FeAl4O7 (Cmcm)

The starting structure is that of CuB4O7 (Cmcm), with Cu replaced by Fe, and B replaced by Al.

Method
VASP relaxed the atoms and the lattice in PBE+U, with PBE PAW potentials (O, Al, Fe_pv), a 520 eV cutoff, Gaussian smearing of 0.05 eV, U = 5.3 eV on Fe d and 4×4×4 k-points along the computed cell's own vectors. r2SCAN was run once at that geometry, with no U, from the same starting spins. The spins are collinear and spin–orbit coupling is left out, so no moment has an orbital part. An atom's moment is the part within a sphere round it, so the atoms' moments needn't add up to the cell's. In a test, such moments on V to Ni lay typically 0.2 to 0.4 μB from measured ordered moments. In a test, a search of spin orders like the one below ended with antiparallel spins for three in four known antiferromagnets, and with parallel ones for seven in eight ferromagnets.

Computing times, on virtual CPUs of a shared server
Method | k-points | Work | Runs | Total CPU time
PBE+U (VASP) | 4×4×4 | 1 cell of 24 atoms, relaxed | 3 | 53 min
r2SCAN (VASP) | 4×4×4 | 1 cell of 24 atoms, fixed geometry | 1 | 44 min
A total includes any relaxation, mostly from another method's geometry, and further runs for band edges, spin states, other properties or references, whose cells and meshes can differ.

The PBE+U formation energy is against the pure elements, each relaxed by the same method but with no U on Fe. It includes the fitted corrections of Wang et al. (2021) that the Materials Project uses: −0.687 eV for each O and −2.256 eV for each Fe. In a test on known compounds, such values lay typically 0.05 eV per atom from measured enthalpies, and over 0.18 in one case of ten. It doesn't show whether the crystal is stable against other compounds.

Structure
The crystal is orthorhombic, Cmcm (No. 63), with a = 12.784 Å, b = 7.377 Å, c = 6.016 Å. These and the sites are of the conventional cell, and the computed one has 24 atoms.

Element | Site | Position | Spin moment in PBE+U (μB) | Spin moment in r2SCAN (μB)
O | 4c | 0, 0.0279, 1/4 | 0.02 | 0.04
O | 8g | 0.2298, 0.0209, 1/4 | 0.00 | 0.00
O | 16h | 0.1157, 0.3025, 0.0118 | 0.02 | 0.03
Al | 8g | 0.1135, 0.1618, 1/4 | 0.00 | 0.00
Al | 8e | 0.3074, 0, 0 | 0.00 | 0.00
Fe | 4c | 0, 0.7433, 1/4 | 3.76 | 3.66

Results
Property | Method and value
Net spin moment of the 24-atom cell | PBE+U gives 8.00 μB, r2SCAN gives 8.00 μB
Formation energy | PBE+U gives −3.079 eV/atom
Volume | PBE+U gives 11.82 Å³ per atom

In PBE+U the state given has parallel spins, and a gap at the computed k-points. Its spins started with sizes of 5 μB on Fe. The crystal was first relaxed from a start with parallel spins, and one other pattern of signs was then tried at that geometry. The first state is the one given. The other had antiparallel spins that cancel, and lay within 1 meV per atom of Fe of it, above or below. So small a difference leaves the true order open. The relaxation kept the symmetry of the atoms and their starting spins. Any distortions of under 0.02 Å were then averaged out.